Relaxed structures: KNaLi2Se2

The amount of P in strained KNaLi2Se2 was varied, by putting it in place of one Se atom (site 1 of 2) in cells of 48, 24 and 12 atoms. In each cell the atoms and the lattice normal to the strained plane relaxed.

KNaLi2Se2 (P4mm), under +1% of biaxial strain in the (001) plane, relaxed in PBE (Quantum ESPRESSO):
{"group": "P4mm", "cell": {"a": 4.409, "c": 7.11}, "sites": [["K", "1a", 0, 0, 0.3453], ["Li", "2c", 0, 0.5, 0.9972], ["Na", "1b", 0.5, 0.5, 0.6687], ["Se", "1a", 0, 0, 0.7943], ["Se", "1b", 0.5, 0.5, 0.1973]]}

KNaLi2Se2 (P4mm), under +1% of biaxial strain in the (001) plane, relaxed in r2SCAN (GPAW):
{"group": "P4mm", "cell": {"a": 4.409, "c": 6.998}, "sites": [["K", "1a", 0, 0, 0.3437], ["Li", "2c", 0, 0.5, 0.9981], ["Na", "1b", 0.5, 0.5, 0.6619], ["Se", "1a", 0, 0, 0.7951], ["Se", "1b", 0.5, 0.5, 0.2031]]}

P substituting for Se (site 1 of 2) in KNaLi2Se2 (P4mm), under +1% of biaxial strain in the (001) plane, 6.25% P, spin-polarized, relaxed in PBE (Quantum ESPRESSO):
{"group": "I4mm", "cell": {"a": 12.471, "c": 14.223}, "sites": [["K", "8d", 0, 0.2496, 0.1733], ["K", "8d", 0, 0.2498, 0.6726], ["Li", "8c", 0.1238, 0.1238, 0.9976], ["Li", "8c", 0.1243, 0.1243, 0.4976], ["Li", "16e", 0.1246, 0.375, 0.9991], ["Na", "2a", 0, 0, 0.325], ["Na", "2a", 0, 0, 0.8371], ["Na", "4b", 0, 0.5, 0.3339], ["Na", "8c", 0.2498, 0.2498, 0.335], ["P", "2a", 0, 0, 0.1006], ["Se", "2a", 0, 0, 0.5992], ["Se", "4b", 0, 0.5, 0.0996], ["Se", "8c", 0.2494, 0.2494, 0.0984], ["Se", "8d", 0, 0.2503, 0.8971], ["Se", "8d", 0, 0.2508, 0.3978]]}

P substituting for Se (site 1 of 2) in KNaLi2Se2 (P4mm), under +1% of biaxial strain in the (001) plane, 12.5% P, spin-polarized, relaxed in PBE (Quantum ESPRESSO):
{"group": "I4mm", "cell": {"a": 8.818, "c": 14.234}, "sites": [["K", "8c", 0.2498, 0.2498, 0.9233], ["Li", "8d", 0, 0.2475, 0.2477], ["Li", "8d", 0, 0.2484, 0.7485], ["Na", "2a", 0, 0, 0.0866], ["Na", "2a", 0, 0, 0.576], ["Na", "4b", 0, 0.5, 0.0853], ["P", "2a", 0, 0, 0.351], ["Se", "2a", 0, 0, 0.8495], ["Se", "4b", 0, 0.5, 0.3485], ["Se", "8c", 0.2498, 0.2498, 0.1477]]}

P substituting for Se (site 1 of 2) in KNaLi2Se2 (P4mm), under +1% of biaxial strain in the (001) plane, 25% P, spin-polarized, relaxed in PBE (Quantum ESPRESSO):
12
Lattice="-4.4091 -4.4091 0 -4.4091 4.4091 0 4.4091 0 -7.107" pbc="T T T"
Se -2.205 -2.205 -5.68
P -2.205 2.205 -5.657
K -4.409 0 -4.643
K 0 0 -4.643
Na -2.205 2.205 -2.475
Na -2.205 -2.205 -2.322
Se -4.409 0 -1.44
Se 0 0 -1.44
Li -4.401 -2.205 -0.032
Li -6.614 0.009 -0.032
Li -2.205 -0.009 -0.032
Li -4.418 2.205 -0.032

P substituting for Se (site 1 of 2) in KNaLi2Se2 (P4mm), under +1% of biaxial strain in the (001) plane, 25% P, spin-polarized, relaxed in r2SCAN (GPAW):
12
Lattice="-4.4091 -4.4091 0 -4.4091 4.4091 0 4.4091 0 -7.0346" pbc="T T T"
Se -2.205 -2.205 -5.595
P -2.205 2.205 -5.568
K -4.409 0 -4.6
K 0 0 -4.6
Na -2.205 2.205 -2.449
Na -2.205 -2.205 -2.342
Se -4.409 0 -1.427
Se 0 0 -1.427
Li -4.402 -2.205 -0.033
Li -6.614 0.007 -0.033
Li -2.205 -0.007 -0.033
Li -4.416 2.205 -0.033
